Orthorhombic PtTe5 from first principles

The starting structure is a calculated one from the Alexandria database (agm003198556).

How was it computed?
We optimised the atoms and lattice with plane-wave r2SCAN in VASP, keeping the symmetry. For comparison we relaxed it with PBEsol (VASP), the machine-learned potential PET-OMAD-S and OFR2 (VASP).

Computing times, on virtual CPUs of a shared Intel Xeon server
Method | k-points | One run
r2SCAN (VASP) | 9×6×9 | not given
r2SCAN (GPAW) | 9×6×9 | 4 min on 8 CPUs
PBEsol (VASP) | 9×6×9 | not given
LAK (VASP) | 9×6×9 | not given
OFR2 (VASP) | 9×6×9 | not given
HSE06 (VASP) | 8×6×8 | not given
HSE12s (VASP) | 8×6×8 | not given
PET-OMAD-S | n/a | under 1 s on 1 CPU
One run is the wall time to compute the 6-atom cell from scratch, at fixed geometry with those k-points, plus any analysis of its bands, orbitals and charges, which differs between methods. HSE06 (VASP) takes its exact exchange from every second k-point along each axis.

OFR2 is an orbital-free form of r2SCAN, made for metals, which takes the density's Laplacian in place of the kinetic energy density. The density of states is a broadened average over interpolated bands, and can be 20% or more from the value at the Fermi level itself.

What does the calculation predict?
Property | Method and value
Formation energy (eV/atom) | r2SCAN gives −0.151, PBEsol gives −0.149, PET-OMAD-S gives −0.136, OFR2 gives −0.152
Volume per atom (Å³) | r2SCAN gives 31.47, PBEsol gives 28.87, PET-OMAD-S gives 28.06, OFR2 gives 29.45
Bulk modulus (GPa) | PET-OMAD-S gives 60
Density of states at E_F (states/eV per atom) | r2SCAN gives 0.26, PBEsol gives 0.33, OFR2 gives 0.29
Highest phonon at Γ (cm⁻¹) | PBEsol gives 166, PET-OMAD-S gives 165

It has no band gap in r2SCAN, and the states at the Fermi level are mainly Te p and Pt d. It has none in HSE06 or HSE12s either.

What is known of its stability?
At 0 K, PBEsol finds almost no stiffness against one strain.

Where are the atoms?
The crystal is orthorhombic, Cmmm (No. 65), with a = 4.037 Å, b = 15.389 Å, c = 6.078 Å. Its sites are Te 2d (0, 0, 1/2), 4i (0, 0.3853, 0), 4j (0, 0.3558, 1/2); Pt 2a (0, 0, 0).